Relaxed structures: Cd2Zn2SeTe3

The Se and Te atoms of Cd2Zn2SeTe3 were arranged in different patterns on the sites that they share. All patterns used one cell of 16 atoms with 8 of these sites, and the atoms and the lattice relaxed.

Cd2Zn2SeTe3 (Amm2), relaxed in HSE06 (VASP):
{"group": "Amm2", "cell": {"a": 4.391, "b": 8.828, "c": 12.576}, "sites": [["Cd", "4d", 0, 0.239, 0.7547], ["Se", "2a", 0, 0, 0.8862], ["Te", "2a", 0, 0, 0.3826], ["Te", "4e", 0.5, 0.2493, 0.1148], ["Zn", "2b", 0.5, 0, 0.5], ["Zn", "2b", 0.5, 0, 0.9922]]}

Cd2Zn2SeTe3 (Amm2), relaxed in PBEsol (VASP):
{"group": "Amm2", "cell": {"a": 4.344, "b": 8.732, "c": 12.433}, "sites": [["Cd", "4d", 0, 0.2385, 0.7547], ["Se", "2a", 0, 0, 0.8872], ["Te", "2a", 0, 0, 0.3826], ["Te", "4e", 0.5, 0.2495, 0.1143], ["Zn", "2b", 0.5, 0, 0.4996], ["Zn", "2b", 0.5, 0, 0.9925]]}

Cd2Zn2SeTe3 (Pmm2), relaxed in HSE06 (VASP):
{"group": "Pmm2", "cell": {"a": 4.389, "b": 8.835, "c": 6.278}, "sites": [["Cd", "2h", 0.5, 0.2623, 0.4905], ["Se", "1d", 0.5, 0.5, 0.2289], ["Te", "1c", 0.5, 0, 0.2331], ["Te", "2g", 0, 0.2565, 0.7709], ["Zn", "1a", 0, 0, 0.9933], ["Zn", "1b", 0, 0.5, 0.0218]]}

Cd2Zn2SeTe3 (Pmm2), relaxed in PBEsol (VASP):
{"group": "Pmm2", "cell": {"a": 4.342, "b": 8.741, "c": 6.206}, "sites": [["Cd", "2h", 0.5, 0.2625, 0.4905], ["Se", "1d", 0.5, 0.5, 0.2274], ["Te", "1c", 0.5, 0, 0.2325], ["Te", "2g", 0, 0.2565, 0.7719], ["Zn", "1a", 0, 0, 0.993], ["Zn", "1b", 0, 0.5, 0.0222]]}

Cd2Zn2SeTe3 (Pmm2), relaxed in r2SCAN (VASP):
{"group": "Pmm2", "cell": {"a": 4.374, "b": 8.811, "c": 6.264}, "sites": [["Cd", "2h", 0.5, 0.2625, 0.4905], ["Se", "1d", 0.5, 0.5, 0.2275], ["Te", "1c", 0.5, 0, 0.2319], ["Te", "2g", 0, 0.2567, 0.7724], ["Zn", "1a", 0, 0, 0.9924], ["Zn", "1b", 0, 0.5, 0.0223]]}
